Crystal record: AuPdSn4 (I-4m2)

This crystal was modelled from AuAgSn4 (I-4m2) by replacing Ag by Pd.

How was it computed?
VASP relaxed the cell in r2SCAN, with PBE PAW potentials (Pd, Sn_d, Au), a 450 eV cutoff, Gaussian smearing of 0.1 eV. A copy was also relaxed with PBEsol (VASP), the machine-learned potential SevenNet-l3i5 and BEEF-vdW (VASP).

Computing times, on virtual CPUs of a shared Intel Xeon server
Method | k-points | One run
r2SCAN (VASP) | 10×10×10 | not given
r2SCAN (GPAW) | 10×10×10 | 5.8 min on 8 CPUs
PBEsol (VASP) | 10×10×10 | not given
BEEF-vdW (VASP) | 10×10×10 | not given
SevenNet-l3i5 | n/a | under 1 s on 1 CPU
PBEsol+DMFT (w2dynamics) | 8×8×8 | not given
One run is the wall time to compute the 6-atom cell from scratch, at fixed geometry with those k-points, plus any analysis of its bands, orbitals and charges, which differs between methods. DMFT's k-points and times are for primitive cells, which can have fewer atoms, and one run covers its bands and all the iterations of its loop.

A machine-learned potential finds that this structure, once disturbed, distorts and gains at least 102 meV per atom. BEEF-vdW is a GGA with nonlocal correlation for dispersion forces, fitted with surface chemistry in mind. The density of states is a broadened average over interpolated bands, and can be 20% or more from the value at the Fermi level itself.

Where are the atoms?
The crystal is tetragonal, I-4m2 (No. 119), with a = 5.606 Å, c = 8.885 Å. Its sites are Pd 2a (0, 0, 0); Sn 4e (0, 0, 0.306), 4f (0, 1/2, 0.060); Au 2d (1/2, 0, 1/4).

What does the calculation predict?
Property | r2SCAN | PBEsol | SevenNet-l3i5 | BEEF-vdW
Formation energy (eV/atom) | −0.071 | −0.177 | −0.163 | −0.111
Volume per atom (Å³) | 23.27 | 22.63 | 24.14 | 24.78
Density of states at E_F (states/eV per atom) | 0.42 | 0.44 | n/a | 0.46

It has no band gap in r2SCAN. Dynamical mean-field theory (PBEsol+DMFT in w2dynamics; U = 5.1 eV and J = 0.7 eV on Pd d) describes the paramagnet at 600 K. Such results depend on U and J. The paramagnet is a Fermi liquid. It has a mass enhancement of 1.0 and no large unscreened d moment.

What is known of its stability?
At 0 K, SevenNet-l3i5 finds it unstable, with imaginary vibration at the zone centre (down to 29i cm⁻¹).